Computed properties of InAl3Ga3P4Sb3 (Cm)

InAl3Ga3P4Sb3 was modelled from InGa6As4Sb3 (Cm; itself made from GaAs by substitution) by replacing As by P, then replacing 50% of the Ga by Al in an ordered pattern.

Method
We optimised the atoms and lattice with plane-wave HSE06 in our DFT code, keeping the symmetry. For comparison we relaxed it with r2SCAN (our DFT code) and the machine-learned potential PET-OMat-S+D3(BJ).

Computing times, on virtual CPUs of a shared AMD EPYC server
Method | k-points | One run
HSE06 (our DFT code) | 5×5×2 | 2.9 min on 4 CPUs
r2SCAN (our DFT code) | 6×6×2 | 2.2 min on 1 CPU
r2SCAN+rVV10 (our DFT code) | 6×6×2 | 84 s on 1 CPU
TASK (VASP) | 6×6×2 | not given
DD-r2SCANH (VASP) | 4×4×1 | not given
PET-OMat-S+D3(BJ) | n/a | under 1 s on 1 CPU
One run is the wall time to compute the 14-atom cell from scratch, at fixed geometry with those k-points, plus any analysis of its bands, orbitals and charges, which differs between methods. One run of DD-r2SCANH (VASP) leaves out the run for its permittivity. Semilocal runs correct the energies, forces and stresses of HSE06 (our DFT code) for a coarse k-mesh, and a single run's time leaves them out.

Spin-orbit coupling is left out of the properties listed below, though the crystal holds Sb. The formation energy's elemental references include orthorhombic P. The HSE06 k-mesh is coarse, which can put its gap about 0.05 eV off.

Structure
The crystal is monoclinic (Cm). Its primitive cell in extended XYZ format, in Å:
14
Lattice="6.8437 -2.0498 0.0206 6.8437 2.0498 0.0206 -1.2072 0 12.2142" pbc="T T T"
Al 12.304 0 12.034
Al 3.955 0 1.884
Al 1.117 0 6.995
Ga 7.361 0 3.425
Ga 11.392 0 5.26
Ga 5.123 0 8.633
P 5.059 0 4.011
P 12.476 0 7.419
P 6.036 0 10.852
P 11.299 0 0.715
In 8.609 0 10.84
Sb 8.764 0 5.627
Sb 2.548 0 9.18
Sb 1.281 0 1.995

Stability
At 0 K, HSE06 finds no imaginary vibration at the zone centre.

Properties
Property | HSE06 | r2SCAN | PET-OMat-S+D3(BJ)
Band gap (eV) | 0.94 | 0.59 | n/a
Formation energy (eV/atom) | −0.379 | −0.378 | −0.230
Volume per atom (Å³) | 24.49 | 24.49 | 24.21
Bulk modulus (GPa) | n/a | n/a | 63

In HSE06 the gap is nearly direct. PBEsol in our DFT code disagrees on the band gap, giving 0.26 eV. LDA in the program GPAW disagrees on the band gap, giving 0.28 eV.